Relaxed structures: Fe3Pt2Pd2Ni3

The amount of Co in Fe3Pt2Pd2Ni3 was varied, by putting it in place of one Ni atom (next to 4 Fe, 4 Ni and 4 Pt) in cells of 50 and 20 atoms. In each cell the atoms and the lattice relaxed.

Co substituting for Ni (next to 4 Fe, 4 Ni and 4 Pt) in Fe3Pt2Pd2Ni3 (P4mm), 6.67% Co, spin-polarized, relaxed in PBEsol:
{"group": "P4", "cell": {"a": 5.922, "c": 17.982}, "sites": [["Co", "1b", 0.5, 0.5, 0.3152], ["Fe", "1a", 0, 0, 0.4029], ["Fe", "1a", 0, 0, 0.5838], ["Fe", "1a", 0, 0, 0.7919], ["Fe", "4d", 0.1998, 0.6003, 0.584], ["Fe", "4d", 0.2001, 0.6007, 0.4027], ["Fe", "4d", 0.2001, 0.6, 0.7918], ["Ni", "1b", 0.5, 0.5, 0.1108], ["Ni", "1b", 0.5, 0.5, 0.493], ["Ni", "4d", 0.0984, 0.2998, 0.3135], ["Ni", "4d", 0.0999, 0.3004, 0.1108], ["Ni", "4d", 0.1003, 0.3003, 0.4929], ["Pd", "1b", 0.5, 0.5, 0.6877], ["Pd", "1b", 0.5, 0.5, 0.8938], ["Pd", "4d", 0.0999, 0.3, 0.6879], ["Pd", "4d", 0.1, 0.3001, 0.8938], ["Pt", "1a", 0, 0, 0.0112], ["Pt", "1a", 0, 0, 0.2106], ["Pt", "4d", 0.2, 0.6, 0.0111], ["Pt", "4d", 0.2004, 0.5998, 0.2114]]}

Co substituting for Ni (next to 4 Fe, 4 Ni and 4 Pt) in Fe3Pt2Pd2Ni3 (P4mm), 16.7% Co, spin-polarized, relaxed in PBEsol:
20
Lattice="-2.6561 2.6561 0 -2.6561 -2.6561 0 2.6561 0 17.8814" pbc="T T T"
Pt -2.656 0 0.204
Pt 0 0 0.204
Ni -1.328 -1.328 1.98
Ni -1.328 1.328 1.989
Pt -2.656 0 3.79
Pt 0 0 3.79
Ni -1.328 1.328 5.592
Co -1.328 -1.328 5.653
Fe -2.656 0 7.194
Fe 0 0 7.194
Ni -1.328 -1.328 8.797
Ni -1.328 1.328 8.8
Fe -2.656 0 10.435
Fe 0 0 10.435
Pd -1.328 -1.328 12.294
Pd -1.328 1.328 12.295
Fe -2.656 0 14.159
Fe 0 0 14.159
Pd -1.328 -1.328 15.985
Pd -1.328 1.328 15.986
